Relaxed structures: Ga3N2P

One point defect at a time was put into Ga3N2P: N vacancy (site 1 of 4); Ga-on-N antisite (site 3 of 4). The perfect cell has 36 atoms. Its lattice was held, and the atoms relaxed.

Ga3N2P (P3m1), relaxed in PBEsol (VASP):
{"group": "P3m1", "cell": {"a": 3.384, "c": 16.922}, "sites": [["Ga", "1b", "1/3", "2/3", 0.1766], ["Ga", "1b", "1/3", "2/3", 0.5275], ["Ga", "1b", "1/3", "2/3", 0.8251], ["Ga", "1c", "2/3", "1/3", 0.3255], ["Ga", "1c", "2/3", "1/3", 0.6761], ["Ga", "1c", "2/3", "1/3", 0.9742], ["N", "1b", "1/3", "2/3", 0.2919], ["N", "1b", "1/3", "2/3", 0.6428], ["N", "1b", "1/3", "2/3", 0.9408], ["N", "1c", "2/3", "1/3", 0.7917], ["P", "1c", "2/3", "1/3", 0.1134], ["P", "1c", "2/3", "1/3", 0.4645]]}

A neutral N vacancy (site 1 of 4) in Ga3N2P (P3m1), 36-atom cell, relaxed in PBEsol (VASP):
{"group": "P31m", "cell": {"a": 5.861, "c": 16.922}, "sites": [["Ga", "1a", 0, 0, 0.1752], ["Ga", "1a", 0, 0, 0.4756], ["Ga", "1a", 0, 0, 0.767], ["Ga", "2b", "1/3", "2/3", 0.173], ["Ga", "2b", "1/3", "2/3", 0.4749], ["Ga", "2b", "1/3", "2/3", 0.8316], ["Ga", "3c", 0, 0.3277, 0.0224], ["Ga", "3c", 0, 0.3341, 0.3246], ["Ga", "3c", 0, 0.3561, 0.6831], ["N", "1a", 0, 0, 0.0606], ["N", "1a", 0, 0, 0.3597], ["N", "2b", "1/3", "2/3", 0.0562], ["N", "2b", "1/3", "2/3", 0.3592], ["N", "2b", "1/3", "2/3", 0.7157], ["N", "3c", 0, 0.3342, 0.2086], ["P", "3c", 0, 0.2805, 0.8808], ["P", "3c", 0, 0.3344, 0.5414]]}

A neutral Ga-on-N antisite (site 3 of 4) in Ga3N2P (P3m1), 36-atom cell, relaxed in PBEsol (VASP):
{"group": "P31m", "cell": {"a": 5.861, "c": 16.922}, "sites": [["Ga", "1a", 0, 0, 0.0368], ["Ga", "1a", 0, 0, 0.1798], ["Ga", "1a", 0, 0, 0.4706], ["Ga", "1a", 0, 0, 0.8295], ["Ga", "2b", "1/3", "2/3", 0.1784], ["Ga", "2b", "1/3", "2/3", 0.4748], ["Ga", "2b", "1/3", "2/3", 0.8149], ["Ga", "3c", 0, 0.3287, 0.6739], ["Ga", "3c", 0, 0.3366, 0.3265], ["Ga", "3c", 0, 0.3937, 0.0239], ["N", "1a", 0, 0, 0.3576], ["N", "1a", 0, 0, 0.7119], ["N", "2b", "1/3", "2/3", 0.0632], ["N", "2b", "1/3", "2/3", 0.3613], ["N", "2b", "1/3", "2/3", 0.7013], ["N", "3c", 0, 0.3404, 0.2132], ["P", "3c", 0, 0.3289, 0.5365], ["P", "3c", 0, 0.3511, 0.8846]]}
